LiNb2AgO6 (R32)

LiNb2AgO6 was built from LiOs2AgO6 (R32; itself made from LiOsO3 by substitution) by replacing Os by Nb.

How was it computed?
PBEsol: plane-wave DFT (VASP), gave the structure
PET-OMat-S: machine-learned potential, relaxed for itself
SCAN: meta-GGA DFT (VASP), at the PBEsol geometry

Computing times, on virtual CPUs of a shared server
Method | k-points | One run
PBEsol (VASP) | 8×8×8 | 2.9 min on 2 CPUs
SCAN (VASP) | 8×8×8 | 7.2 min on 2 CPUs
PET-OMat-S | n/a | under 1 s on 1 CPU
One run is the wall time to compute the 10-atom cell from scratch, at fixed geometry with those k-points, plus any analysis of its bands, orbitals and charges, which differs between methods.

A machine-learned potential finds that this structure, once disturbed, distorts and gains at least 20 meV per atom. In PBEsol, the valence edge lies off the points of symmetry and was only roughly located, which at times puts the hole mass 10% or more off.

Where are the atoms?
The crystal is trigonal, R32 (No. 155, hexagonal axes), with a = 5.333 Å, c = 13.784 Å. Its sites are Li 3a (0, 0, 0); O 9e (0, 0.4249, 1/2), 9d (0, 0.6118, 0); Ag 3b (0, 0, 1/2); Nb 6c (0, 0, 0.2522). Li has 3 O at 2.07 Å; Nb has 6 O at 1.98 to 1.99 Å; Ag has 3 O at 2.27 Å.

What does the calculation predict?
Property | Method and value
Band gap (eV) | PBEsol gives 1.31, SCAN gives 1.59
Formation energy (eV/atom) | PBEsol gives −2.274
Volume per atom (Å³) | PBEsol gives 11.32, PET-OMat-S gives 11.91
Harmonic-mean electron mass (m_e) | PBEsol gives 0.588
Harmonic-mean hole mass (m_e) | PBEsol gives 1.81

In PBEsol the gap is nearly direct; the valence edge is mainly Ag d and O p; the conduction edge is mainly Nb d.

What is known of its stability?
At 0 K, PET-OMat-S finds it unstable, with imaginary vibration at the zone centre (down to 192i cm⁻¹).